Relaxed structures: Sc2AlN3

Films of Sc2AlN3 with (10-10) faces were cut to different thicknesses. Each has the bulk's composition, and bare surfaces. Indices refer to the conventional cell of the ordered crystal (P-3m1). On the cubic axes of the simpler crystal in which Sc and Al aren't told apart, (10-10) is of the type {211}. The in-plane lattice was held at the bulk's, and all atoms relaxed.

The (10-10) surface of Sc2AlN3 (P-3m1), 5.4 Å film, relaxed in PBE (GPAW):
12
Lattice="3.101 0 0 0 7.5392 0 0 0 17.4821" pbc="T T F"
N 0 3.902 6.363
Sc 0 5.91 6.841
Al 1.551 3.581 7.276
N 1.551 7.174 7.376
Sc 0 1.14 8.009
N 1.551 2.352 8.627
N 0 5.187 8.855
Sc 1.551 6.399 9.473
N 0 0.365 10.107
Al 0 3.958 10.206
Sc 1.551 1.629 10.641
N 1.551 3.637 11.119
